Relaxed structures: Hf3Zr2S8Te2

In Hf3Zr2S8Te2, one S atom in 32 (site 1 of 4) was replaced by P or Cl. All runs used one cell of 60 atoms, in which the atoms and the lattice relaxed.

Hf3Zr2S8Te2 (P-3m1), relaxed in r2SCAN+D3(BJ) (our DFT code):
{"group": "P-3m1", "cell": {"a": 3.698, "c": 30.477}, "sites": [["Hf", "1a", 0, 0, 0], ["Hf", "2c", 0, 0, 0.4044], ["S", "2d", "1/3", "2/3", 0.0461], ["S", "2d", "1/3", "2/3", 0.4505], ["S", "2d", "1/3", "2/3", 0.6418], ["S", "2d", "1/3", "2/3", 0.8558], ["Te", "2d", "1/3", "2/3", 0.2526], ["Zr", "2c", 0, 0, 0.1886]]}

Hf3Zr2S8Te2 (P-3m1), relaxed in rVV10 (our DFT code):
{"group": "P-3m1", "cell": {"a": 3.729, "c": 30.416}, "sites": [["Hf", "1a", 0, 0, 0], ["Hf", "2c", 0, 0, 0.4049], ["S", "2d", "1/3", "2/3", 0.047], ["S", "2d", "1/3", "2/3", 0.4517], ["S", "2d", "1/3", "2/3", 0.6424], ["S", "2d", "1/3", "2/3", 0.8568], ["Te", "2d", "1/3", "2/3", 0.254], ["Zr", "2c", 0, 0, 0.1882]]}

Hf3Zr2S8Te2 (P-3m1), relaxed in BEEF-vdW (VASP):
{"group": "P-3m1", "cell": {"a": 3.715, "c": 32.618}, "sites": [["Hf", "1a", 0, 0, 0], ["Hf", "2c", 0, 0, 0.4047], ["S", "2d", "1/3", "2/3", 0.147], ["S", "2d", "1/3", "2/3", 0.3612], ["S", "2d", "1/3", "2/3", 0.552], ["S", "2d", "1/3", "2/3", 0.9566], ["Te", "2d", "1/3", "2/3", 0.7503], ["Zr", "2c", 0, 0, 0.1887]]}

Hf3Zr2S8Te2 (P-3m1), relaxed in HSE06+D3(BJ) (our DFT code):
{"group": "P-3m1", "cell": {"a": 3.654, "c": 29.323}, "sites": [["Hf", "1a", 0, 0, 0], ["Hf", "2c", 0, 0, 0.4039], ["S", "2d", "1/3", "2/3", 0.1428], ["S", "2d", "1/3", "2/3", 0.3553], ["S", "2d", "1/3", "2/3", 0.5478], ["S", "2d", "1/3", "2/3", 0.9517], ["Te", "2d", "1/3", "2/3", 0.7447], ["Zr", "2c", 0, 0, 0.1892]]}

P substituting for S (site 1 of 4) in Hf3Zr2S8Te2 (P-3m1), 1 in 32, relaxed in r2SCAN+D3(BJ) (our DFT code):
{"group": "P3m1", "cell": {"a": 7.391, "c": 30.526}, "sites": [["Hf", "1c", "2/3", "1/3", 0.4051], ["Hf", "1c", "2/3", "1/3", 0.5959], ["Hf", "1c", "2/3", "1/3", 0.9999], ["Hf", "3d", 0.1667, 0.3333, 0.9997], ["Hf", "3d", 0.1667, 0.3333, 0.5959], ["Hf", "3d", 0.1667, 0.3333, 0.4051], ["P", "1a", 0, 0, 0.1422], ["S", "1a", 0, 0, 0.359], ["S", "1a", 0, 0, 0.5499], ["S", "1a", 0, 0, 0.9535], ["S", "1b", "1/3", "2/3", 0.0457], ["S", "1b", "1/3", "2/3", 0.4512], ["S", "1b", "1/3", "2/3", 0.6421], ["S", "1b", "1/3", "2/3", 0.8558], ["S", "3d", 0, 0.5, 0.5499], ["S", "3d", 0.3329, 0.1665, 0.0457], ["S", "3d", 0.3332, 0.1666, 0.4512], ["S", "3d", 0.3333, 0.1667, 0.8558], ["S", "3d", 0.3333, 0.1667, 0.6421], ["S", "3d", 0.5, 0, 0.3591], ["S", "3d", 0.5001, 0.0002, 0.9535], ["S", "3d", 0.5009, 0.0017, 0.1435], ["Te", "1a", 0, 0, 0.7475], ["Te", "1b", "1/3", "2/3", 0.2526], ["Te", "3d", 0.3344, 0.1672, 0.2527], ["Te", "3d", 0.5, 0, 0.7475], ["Zr", "1c", "2/3", "1/3", 0.1873], ["Zr", "1c", "2/3", "1/3", 0.8116], ["Zr", "3d", 0.1643, 0.3287, 0.187], ["Zr", "3d", 0.1667, 0.3333, 0.8116]]}

P substituting for S (site 1 of 4) in Hf3Zr2S8Te2 (P-3m1), 1 in 32, relaxed in rVV10 (our DFT code):
{"group": "P3m1", "cell": {"a": 7.456, "c": 30.493}, "sites": [["Hf", "1c", "2/3", "1/3", 0.4054], ["Hf", "1c", "2/3", "1/3", 0.5955], ["Hf", "1c", "2/3", "1/3", 0.9999], ["Hf", "3d", 0.1667, 0.3333, 0.5955], ["Hf", "3d", 0.1667, 0.3333, 0.4055], ["Hf", "3d", 0.1667, 0.3334, 0.9996], ["P", "1a", 0, 0, 0.1414], ["S", "1a", 0, 0, 0.3585], ["S", "1a", 0, 0, 0.5488], ["S", "1a", 0, 0, 0.9527], ["S", "1b", "1/3", "2/3", 0.0464], ["S", "1b", "1/3", "2/3", 0.4523], ["S", "1b", "1/3", "2/3", 0.6426], ["S", "1b", "1/3", "2/3", 0.8567], ["S", "3d", 0, 0.5, 0.5488], ["S", "3d", 0.3328, 0.1664, 0.0464], ["S", "3d", 0.3332, 0.1666, 0.4523], ["S", "3d", 0.3333, 0.1667, 0.8567], ["S", "3d", 0.3333, 0.1667, 0.6426], ["S", "3d", 0.5, 0, 0.3586], ["S", "3d", 0.5001, 0.0003, 0.9527], ["S", "3d", 0.5007, 0.0015, 0.1429], ["Te", "1a", 0, 0, 0.7461], ["Te", "1b", "1/3", "2/3", 0.2539], ["Te", "3d", 0, 0.5, 0.7461], ["Te", "3d", 0.3344, 0.1672, 0.2539], ["Zr", "1c", "2/3", "1/3", 0.1871], ["Zr", "1c", "2/3", "1/3", 0.8118], ["Zr", "3d", 0.1642, 0.3283, 0.1868], ["Zr", "3d", 0.1667, 0.3333, 0.8118]]}

P substituting for S (site 1 of 4) in Hf3Zr2S8Te2 (P-3m1), 1 in 32, relaxed in BEEF-vdW (VASP):
{"group": "P3m1", "cell": {"a": 7.427, "c": 32.673}, "sites": [["Hf", "1c", "2/3", "1/3", 0.4051], ["Hf", "1c", "2/3", "1/3", 0.5959], ["Hf", "1c", "2/3", "1/3", 0.9999], ["Hf", "3d", 0.1667, 0.3333, 0.9999], ["Hf", "3d", 0.1667, 0.3333, 0.5959], ["Hf", "3d", 0.1667, 0.3333, 0.4051], ["P", "1a", 0, 0, 0.145], ["S", "1a", 0, 0, 0.3617], ["S", "1a", 0, 0, 0.5527], ["S", "1a", 0, 0, 0.9564], ["S", "1b", "1/3", "2/3", 0.0431], ["S", "1b", "1/3", "2/3", 0.4484], ["S", "1b", "1/3", "2/3", 0.6394], ["S", "1b", "1/3", "2/3", 0.853], ["S", "3d", 0, 0.5, 0.5527], ["S", "3d", 0, 0.5, 0.9564], ["S", "3d", 0.3333, 0.1666, 0.0431], ["S", "3d", 0.3333, 0.1666, 0.4484], ["S", "3d", 0.3333, "1/6", 0.6394], ["S", "3d", 0.3333, "1/6", 0.853], ["S", "3d", 0.5, 0, 0.3617], ["S", "3d", 0.5008, 0.0016, 0.1463], ["Te", "1a", 0, 0, 0.7504], ["Te", "1b", "1/3", "2/3", 0.2495], ["Te", "3d", 0, 0.5, 0.7504], ["Te", "3d", 0.3344, 0.1672, 0.2494], ["Zr", "1c", "2/3", "1/3", 0.1872], ["Zr", "1c", "2/3", "1/3", 0.8114], ["Zr", "3d", 0.1641, 0.3282, 0.1871], ["Zr", "3d", "1/6", 0.3333, 0.8114]]}

P substituting for S (site 1 of 4) in Hf3Zr2S8Te2 (P-3m1), 1 in 32, relaxed in HSE06+D3(BJ) (our DFT code):
{"group": "P3m1", "cell": {"a": 7.299, "c": 29.393}, "sites": [["Hf", "1c", "2/3", "1/3", 0.0002], ["Hf", "1c", "2/3", "1/3", 0.4046], ["Hf", "1c", "2/3", "1/3", 0.5964], ["Hf", "3d", 0.1667, 0.3333, 0.9997], ["Hf", "3d", 0.1667, 0.3333, 0.5964], ["Hf", "3d", 0.1667, 0.3334, 0.4046], ["P", "1a", 0, 0, 0.1404], ["S", "1a", 0, 0, 0.3563], ["S", "1a", 0, 0, 0.5483], ["S", "1a", 0, 0, 0.9513], ["S", "1b", "1/3", "2/3", 0.0479], ["S", "1b", "1/3", "2/3", 0.4529], ["S", "1b", "1/3", "2/3", 0.6449], ["S", "1b", "1/3", "2/3", 0.8572], ["S", "3d", 0, 0.5, 0.5483], ["S", "3d", 0.3324, 0.1662, 0.048], ["S", "3d", 0.3332, 0.1666, 0.453], ["S", "3d", 0.3333, 0.1667, 0.6449], ["S", "3d", 0.3333, 0.1667, 0.8572], ["S", "3d", 0.5, 0.0001, 0.3564], ["S", "3d", 0.5003, 0.0005, 0.9514], ["S", "3d", 0.5008, 0.0017, 0.1419], ["Te", "1a", 0, 0, 0.7451], ["Te", "1b", "1/3", "2/3", 0.2549], ["Te", "3d", 0, 0.5, 0.745], ["Te", "3d", 0.3344, 0.1672, 0.2551], ["Zr", "1c", "2/3", "1/3", 0.1876], ["Zr", "1c", "2/3", "1/3", 0.8111], ["Zr", "3d", 0.1644, 0.3287, 0.1873], ["Zr", "3d", 0.1667, 0.3333, 0.8111]]}

Cl substituting for S (site 1 of 4) in Hf3Zr2S8Te2 (P-3m1), 1 in 32, relaxed in r2SCAN+D3(BJ) (our DFT code):
{"group": "P3m1", "cell": {"a": 7.387, "c": 30.489}, "sites": [["Cl", "1a", 0, 0, 0.1411], ["Hf", "1c", "2/3", "1/3", 0.4043], ["Hf", "1c", "2/3", "1/3", 0.5954], ["Hf", "1c", "2/3", "1/3", 0.9998], ["Hf", "3d", 0.1666, 0.3333, 0.4044], ["Hf", "3d", "1/6", 0.3333, 0.5954], ["Hf", "3d", 0.1668, 0.3335, 0.9997], ["S", "1a", 0, 0, 0.358], ["S", "1a", 0, 0, 0.5492], ["S", "1a", 0, 0, 0.9536], ["S", "1b", "1/3", "2/3", 0.046], ["S", "1b", "1/3", "2/3", 0.4504], ["S", "1b", "1/3", "2/3", 0.6417], ["S", "1b", "1/3", "2/3", 0.8557], ["S", "3d", 0.0001, 0.5, 0.3579], ["S", "3d", 0.0003, 0.5002, 0.1445], ["S", "3d", 0.3333, 0.1667, 0.6417], ["S", "3d", 0.3333, 0.1667, 0.8557], ["S", "3d", 0.3334, 0.1667, 0.046], ["S", "3d", 0.3335, 0.1668, 0.4504], ["S", "3d", 0.5, 0, 0.5492], ["S", "3d", 0.5001, 0.0002, 0.9536], ["Te", "1a", 0, 0, 0.7471], ["Te", "1b", "1/3", "2/3", 0.2545], ["Te", "3d", 0, 0.5, 0.7471], ["Te", "3d", 0.3312, 0.1656, 0.2532], ["Zr", "1c", "2/3", "1/3", 0.1897], ["Zr", "1c", "2/3", "1/3", 0.8112], ["Zr", "3d", 0.1667, 0.3333, 0.8113], ["Zr", "3d", 0.1718, 0.3436, 0.1906]]}

Cl substituting for S (site 1 of 4) in Hf3Zr2S8Te2 (P-3m1), 1 in 32, relaxed in rVV10 (our DFT code):
{"group": "P3m1", "cell": {"a": 7.453, "c": 30.441}, "sites": [["Cl", "1a", 0, 0, 0.1404], ["Hf", "1c", "2/3", "1/3", 0.4046], ["Hf", "1c", "2/3", "1/3", 0.5949], ["Hf", "1c", "2/3", "1/3", 0.9999], ["Hf", "3d", 0.1666, 0.3332, 0.4047], ["Hf", "3d", 0.1667, 0.3333, 0.5949], ["Hf", "3d", 0.1668, 0.3335, 0.9999], ["S", "1a", 0, 0, 0.3574], ["S", "1a", 0, 0, 0.5481], ["S", "1a", 0, 0, 0.953], ["S", "1b", "1/3", "2/3", 0.0469], ["S", "1b", "1/3", "2/3", 0.4514], ["S", "1b", "1/3", "2/3", 0.6422], ["S", "1b", "1/3", "2/3", 0.8567], ["S", "3d", 0.0001, 0.5, 0.3573], ["S", "3d", 0.0004, 0.5002, 0.1436], ["S", "3d", 0.3333, 0.1667, 0.6422], ["S", "3d", 0.3333, "1/6", 0.8567], ["S", "3d", 0.3335, 0.1668, 0.0469], ["S", "3d", 0.3335, 0.1668, 0.4514], ["S", "3d", 0.5, 0, 0.5481], ["S", "3d", 0.5001, 0.0001, 0.953], ["Te", "1a", 0, 0, 0.7458], ["Te", "1b", "1/3", "2/3", 0.2556], ["Te", "3d", 0, 0.5, 0.7458], ["Te", "3d", 0.3314, 0.1657, 0.2542], ["Zr", "1c", "2/3", "1/3", 0.1893], ["Zr", "1c", "2/3", "1/3", 0.8116], ["Zr", "3d", 0.1667, 0.3333, 0.8116], ["Zr", "3d", 0.172, 0.3439, 0.1903]]}

Cl substituting for S (site 1 of 4) in Hf3Zr2S8Te2 (P-3m1), 1 in 32, relaxed in BEEF-vdW (VASP):
{"group": "P3m1", "cell": {"a": 7.424, "c": 32.61}, "sites": [["Cl", "1a", 0, 0, 0.1441], ["Hf", "1c", "2/3", "1/3", 0.404], ["Hf", "1c", "2/3", "1/3", 0.5952], ["Hf", "1c", "2/3", "1/3", 0], ["Hf", "3d", 0.1666, 0.3333, 0.4041], ["Hf", "3d", "1/6", 0.3333, 0.5952], ["Hf", "3d", 0.1667, 0.3334, 0.9999], ["S", "1a", 0, 0, 0.3605], ["S", "1a", 0, 0, 0.5518], ["S", "1a", 0, 0, 0.9565], ["S", "1b", "1/3", "2/3", 0.0434], ["S", "1b", "1/3", "2/3", 0.4474], ["S", "1b", "1/3", "2/3", 0.6388], ["S", "1b", "1/3", "2/3", 0.8528], ["S", "3d", 0, 0.5, 0.5518], ["S", "3d", 0.0001, 0.5, 0.3604], ["S", "3d", 0.0002, 0.5001, 0.1478], ["S", "3d", 0.3333, 0.1666, 0.0435], ["S", "3d", 0.3333, 0.1667, 0.6388], ["S", "3d", 0.3333, "1/6", 0.8528], ["S", "3d", 0.3334, 0.1667, 0.4474], ["S", "3d", 0.5001, 0.0001, 0.9565], ["Te", "1a", 0, 0, 0.7499], ["Te", "1b", "1/3", "2/3", 0.2519], ["Te", "3d", 0, 0.5, 0.7499], ["Te", "3d", 0.3312, 0.1656, 0.2506], ["Zr", "1c", "2/3", "1/3", 0.1903], ["Zr", "1c", "2/3", "1/3", 0.811], ["Zr", "3d", 0.1667, 0.3333, 0.811], ["Zr", "3d", 0.1723, 0.3446, 0.1911]]}

Cl substituting for S (site 1 of 4) in Hf3Zr2S8Te2 (P-3m1), 1 in 32, relaxed in HSE06+D3(BJ) (our DFT code):
{"group": "P3m1", "cell": {"a": 7.296, "c": 29.365}, "sites": [["Cl", "1a", 0, 0, 0.14], ["Hf", "1c", "2/3", "1/3", 0.4039], ["Hf", "1c", "2/3", "1/3", 0.596], ["Hf", "1c", "2/3", "1/3", 0.9995], ["Hf", "3d", 0.1666, 0.3332, 0.404], ["Hf", "3d", 0.1667, 0.3333, 0.596], ["Hf", "3d", 0.1668, 0.3336, 0.9996], ["S", "1a", 0, 0, 0.3554], ["S", "1a", 0, 0, 0.5477], ["S", "1a", 0, 0, 0.9513], ["S", "1b", "1/3", "2/3", 0.048], ["S", "1b", "1/3", "2/3", 0.4522], ["S", "1b", "1/3", "2/3", 0.6445], ["S", "1b", "1/3", "2/3", 0.857], ["S", "3d", 0.0001, 0.5, 0.1431], ["S", "3d", 0.0001, 0.5, 0.3552], ["S", "3d", 0.3333, 0.1667, 0.6445], ["S", "3d", 0.3333, 0.1667, 0.857], ["S", "3d", 0.3335, 0.1668, 0.4522], ["S", "3d", 0.3337, 0.1669, 0.048], ["S", "3d", 0.5, 0, 0.5477], ["S", "3d", 0.5, 0, 0.9512], ["Te", "1a", 0, 0, 0.7445], ["Te", "1b", "1/3", "2/3", 0.2571], ["Te", "3d", 0.3309, 0.1655, 0.2558], ["Te", "3d", 0.5, 0, 0.7445], ["Zr", "1c", "2/3", "1/3", 0.1905], ["Zr", "1c", "2/3", "1/3", 0.8106], ["Zr", "3d", 0.1667, 0.3333, 0.8105], ["Zr", "3d", 0.1716, 0.3432, 0.1912]]}
